Relaxed structures: In4GaPSb4

Films of In4GaPSb4 with (010) faces were cut to different thicknesses. Each has the bulk's composition, and bare surfaces. Indices refer to the conventional cell of the ordered crystal (Cm). The in-plane lattice was held at the bulk's, and all atoms relaxed.

In4GaPSb4 (Cm), relaxed in r2SCAN+D3(BJ):
{"group": "Cm", "cell": {"a": 14.801, "b": 4.459, "c": 10.928, "beta": 119.69}, "sites": [["Ga", "2a", 0.4038, 0, 0.6043], ["In", "2a", 0.0092, 0, 0.0138], ["In", "2a", 0.0988, 0.5, 0.381], ["In", "2a", 0.2007, 0, 0.794], ["In", "2a", 0.2863, 0.5, 0.2053], ["P", "2a", 0.0958, 0.5, 0.1447], ["Sb", "2a", 0.2072, 0, 0.5416], ["Sb", "2a", 0.3023, 0.5, 0.959], ["Sb", "2a", 0.4, 0, 0.3602], ["Sb", "2a", 0.4959, 0.5, 0.7462]]}

The (010) surface of In4GaPSb4 (Cm), 4.5 Å film, relaxed in r2SCAN:
20
Lattice="13.429 -0.0046 0 -2.9631 10.5792 0 0 0 15.2305" pbc="T T F"
Sb 5.845 2.668 6.122
Sb 7.326 7.054 6.052
Sb 1.105 8.927 6.108
Sb -0.291 4.903 6.229
P 11.784 0.642 6.541
In 5.453 5.264 7.172
In 3.948 0.918 7.281
Ga -0.587 7.296 7.314
In 7.07 9.571 7.31
In 11.417 2.985 7.421
In 3.221 8.277 7.81
Ga 7.609 2.004 7.916
In 1.837 4.284 7.92
In 9.181 6.206 7.95
In -2.743 10.556 8.059
P 3.588 5.933 8.69
Sb 4.942 10.191 9.001
Sb 9.301 3.635 9.123
Sb 11.078 7.956 9.109
Sb 2.093 1.767 9.179

The (010) surface of In4GaPSb4 (Cm), 4.5 Å film, relaxed in PBEsol:
20
Lattice="13.3486 0.0004 0 -2.9414 10.5249 0 0 0 15.2305" pbc="T T F"
Sb 5.79 2.667 6.112
Sb 7.273 7.018 6.051
Sb 1.108 8.877 6.121
Sb -0.28 4.886 6.227
P 11.715 0.64 6.5
In 5.419 5.24 7.196
In 3.928 0.911 7.296
Ga -0.58 7.259 7.339
In 7.038 9.526 7.31
In 11.361 2.969 7.408
In 3.216 8.231 7.822
Ga 7.565 1.997 7.891
In 1.834 4.264 7.921
In 9.132 6.174 7.934
In -2.726 10.503 8.034
P 3.57 5.903 8.73
Sb 4.924 10.149 9.004
Sb 9.253 3.615 9.109
Sb 10.994 7.929 9.118
Sb 2.069 1.755 9.18

The (010) surface of In4GaPSb4 (Cm), 6.7 Å film, relaxed in r2SCAN:
30
Lattice="13.429 -0.0046 0 -2.9631 10.5792 0 0 0 17.461" pbc="T T F"
Sb 7.467 6.944 6.138
Sb 0.053 4.817 6.185
Sb 1.493 8.771 6.168
Sb 6.073 2.667 6.269
P 11.972 0.538 6.421
In 3.984 0.877 6.866
In 11.46 2.965 6.919
In 5.32 5.308 6.947
In 7.035 9.618 6.894
Ga -0.516 7.266 6.954
In 13.082 0.119 8.731
Sb 2.03 1.7 8.731
Ga 7.087 2.236 8.731
Sb 9.378 3.659 8.731
In 1.377 4.483 8.731
P 3.569 5.911 8.731
In 8.635 6.427 8.731
Sb 11.062 7.964 8.731
In 2.768 8.391 8.731
Sb 4.969 10.25 8.731
In 11.46 2.965 10.542
In 5.32 5.308 10.514
Ga -0.516 7.266 10.507
In 3.984 0.877 10.595
In 7.035 9.618 10.567
P 11.972 0.538 11.04
Sb 6.073 2.667 11.192
Sb 0.053 4.817 11.276
Sb 7.467 6.944 11.323
Sb 1.493 8.771 11.293

The (010) surface of In4GaPSb4 (Cm), 6.7 Å film, relaxed in PBEsol:
30
Lattice="13.3486 0.0004 0 -2.9414 10.5249 0 0 0 17.461" pbc="T T F"
Sb 7.432 6.908 6.144
Sb 0.062 4.79 6.193
Sb 1.497 8.723 6.176
Sb 6.047 2.659 6.27
P 11.913 0.532 6.415
In 3.972 0.871 6.893
In 11.402 2.948 6.944
In 7.002 9.57 6.921
In 5.296 5.284 6.969
Ga -0.51 7.229 6.979
In 12.982 0.13 8.731
Sb 2.009 1.699 8.731
Ga 7.019 2.238 8.731
Sb 9.315 3.64 8.731
In 1.357 4.474 8.731
P 3.541 5.888 8.731
In 8.561 6.396 8.731
Sb 10.976 7.934 8.731
In 2.743 8.354 8.731
Sb 4.932 10.206 8.731
In 11.402 2.948 10.517
In 5.296 5.284 10.492
Ga -0.51 7.229 10.482
In 7.002 9.57 10.54
In 3.972 0.871 10.568
P 11.913 0.532 11.046
Sb 6.047 2.659 11.191
Sb 0.062 4.79 11.268
Sb 7.432 6.908 11.317
Sb 1.497 8.723 11.285

The (010) surface of In4GaPSb4 (Cm), 8.9 Å film, relaxed in r2SCAN:
40
Lattice="13.429 -0.0046 0 -2.9631 10.5792 0 0 0 19.6916" pbc="T T F"
Sb 7.43 6.93 6.045
Sb 0.03 4.843 6.125
Sb 1.498 8.793 6.131
Sb 6.047 2.66 6.265
P 12.006 0.519 6.429
In 4.023 0.854 7.023
In 11.541 2.938 7.008
Ga -0.453 7.272 7.032
In 7.112 9.567 6.987
In 5.4 5.281 7.116
In 8.812 6.368 8.472
Ga 7.237 2.154 8.593
In 1.466 4.464 8.561
In 2.873 8.36 8.597
In 13.174 0.091 8.664
Sb 2.08 1.7 8.849
Sb 9.466 3.616 8.764
P 3.618 5.886 8.83
Sb 11.143 7.961 8.802
Sb 5.068 10.195 8.795
Sb 7.313 6.988 10.843
P 11.814 0.594 10.862
Sb 5.91 2.673 10.89
Sb -0.165 4.908 10.897
Sb 1.27 8.908 10.927
In 4.978 5.383 11.027
In 11.069 3.068 11.095
Ga -0.959 7.445 11.099
In 6.699 9.751 11.13
In 3.579 1.08 11.219
In -2.796 10.573 12.575
Ga 7.743 1.98 12.659
In 1.879 4.28 12.705
In 9.256 6.141 12.668
In 3.345 8.23 12.683
P 3.81 5.811 13.263
Sb -2.149 7.952 13.427
Sb 2.197 1.642 13.646
Sb 9.694 3.501 13.56
Sb 5.263 10.131 13.566

The (010) surface of In4GaPSb4 (Cm), 8.9 Å film, relaxed in PBEsol:
40
Lattice="13.3486 0.0004 0 -2.9414 10.5249 0 0 0 19.6916" pbc="T T F"
Sb 0.034 4.818 6.136
Sb 7.389 6.894 6.056
Sb 1.502 8.748 6.147
Sb 6.006 2.656 6.26
P 11.941 0.514 6.427
In 11.482 2.921 7.04
In 7.079 9.516 7.021
In 4.009 0.849 7.059
Ga -0.438 7.233 7.068
In 5.38 5.257 7.151
In 8.758 6.338 8.473
Ga 7.18 2.147 8.581
In 1.457 4.448 8.562
In 2.856 8.321 8.607
In 13.087 0.097 8.666
Sb 9.403 3.599 8.773
P 3.594 5.862 8.845
Sb 11.072 7.928 8.823
Sb 5.037 10.148 8.812
Sb 2.062 1.696 8.866
P 11.739 0.599 10.847
Sb 7.265 6.959 10.825
Sb 5.868 2.666 10.868
Sb -0.166 4.885 10.88
Sb 1.258 8.862 10.918
In 4.942 5.359 11.025
In 11.001 3.059 11.084
Ga -0.965 7.41 11.11
In 6.661 9.711 11.13
In 3.555 1.076 11.219
In -2.765 10.519 12.54
Ga 7.707 1.971 12.623
In 9.212 6.111 12.633
In 1.876 4.253 12.671
In 3.337 8.183 12.652
P 3.796 5.776 13.264
Sb -2.139 7.919 13.431
Sb 9.647 3.486 13.545
Sb 2.185 1.632 13.636
Sb 5.237 10.08 13.556

The (010) surface of In4GaPSb4 (Cm), 8.9 Å film, relaxed in r2SCAN+D3(BJ):
40
Lattice="13.3501 0.0001 0 -2.942 10.5232 0 0 0 19.6916" pbc="T T F"
Sb 7.389 6.894 6.034
Sb 0.035 4.816 6.117
Sb 1.499 8.748 6.127
Sb 6.017 2.647 6.259
P 11.943 0.517 6.423
In 3.998 0.852 7.03
In 11.473 2.927 7.012
Ga -0.446 7.234 7.034
In 7.071 9.519 6.989
In 5.368 5.256 7.118
In 8.76 6.339 8.462
Ga 7.189 2.146 8.589
In 1.455 4.443 8.555
In 2.856 8.32 8.595
In 13.094 0.095 8.663
Sb 9.41 3.6 8.771
P 3.598 5.857 8.836
Sb 11.082 7.923 8.808
Sb 5.043 10.143 8.804
Sb 2.069 1.693 8.862
Sb 7.273 6.954 10.83
P 11.744 0.596 10.855
Sb 5.878 2.661 10.884
Sb -0.162 4.882 10.887
Sb 1.264 8.862 10.92
In 4.948 5.357 11.028
In 11.002 3.059 11.096
Ga -0.957 7.407 11.102
In 6.659 9.704 11.136
In 3.556 1.078 11.229
In -2.778 10.518 12.573
Ga 7.7 1.973 12.658
In 1.867 4.258 12.702
In 9.202 6.114 12.661
In 3.327 8.189 12.68
P 3.797 5.778 13.268
Sb -2.129 7.909 13.433
Sb 9.645 3.486 13.565
Sb 5.239 10.078 13.574
Sb 2.185 1.633 13.657
